ErAuAg4 (F-43m)

ErAuAg4 was modelled from ErAuCu4 (F-43m) by replacing Cu by Ag.

Method
The geometry is from PBEsol (our DFT code, 420 eV cutoff) under symmetry constraints. Values from the hybrid HSE06 (our DFT code) follow a separate relaxation.

Computing times, on virtual CPUs of a shared AMD EPYC server
Method | k-points | One run
PBEsol (our DFT code) | 9×9×9 | 66 s on 2 CPUs
r2SCAN (VASP) | 9×9×9 | not given
HSE06 (our DFT code) | 7×7×7 | 2.9 min on 16 CPUs
One run is the wall time to compute the 6-atom cell from scratch, at fixed geometry with those k-points, plus any analysis of its bands, orbitals and charges, which differs between methods.

A machine-learned potential finds that this structure, once disturbed, distorts and gains at least 40 meV per atom. PBEsol: Without U the 4f levels lie too near the Fermi level. HSE06: An open 4f shell can settle in one of several states, which need not be the lowest. HSE06 tends to make a metal's bands too wide and its moments too large, so a GGA is often nearer to measurement. The density of states is a broadened average over interpolated bands, and can be 20% or more from the value at the Fermi level itself. Bulk ErAuAg4 was computed with parallel spins. At its relaxed geometry under PBEsol, the lower of two antiparallel starts ends about 50 meV per magnetic atom lower, so the moment, gap and stability given are not the ground state's.

Structure
The crystal is cubic (F-43m). Its primitive cell in POSCAR format:
ErAuAg4
1.0
0 3.834 3.834
3.834 0 3.834
3.834 3.834 0
Ag Er Au
4 1 1
Direct
0.3753 0.8741 0.3753
0.3753 0.3753 0.8741
0.3753 0.3753 0.3753
0.8741 0.3753 0.3753
0 0 0
0.75 0.75 0.75

Stability
At 0 K, the machine-learned potential PET-OMat-S finds no imaginary vibration in a supercell of 48 atoms.

Properties
Property | Method and value
Formation energy (eV/atom) | PBEsol gives −0.230
Spin moment per atom (μB) | PBEsol gives 0.42, HSE06 gives 0.44
Volume per atom (Å³) | PBEsol gives 18.79, HSE06 gives 19.83
Density of states at E_F (states/eV per atom) | PBEsol gives 1.92, HSE06 gives 1.53

It has no band gap in PBEsol, and the states at the Fermi level are mainly Er f. It has none in HSE06 either. In VASP, PBEsol gives a density of states at E_F of 1.59 states/eV per atom. All-electron PBEsol in the program FLEUR disagrees on the density of states at E_F, giving 3.38 states/eV per atom.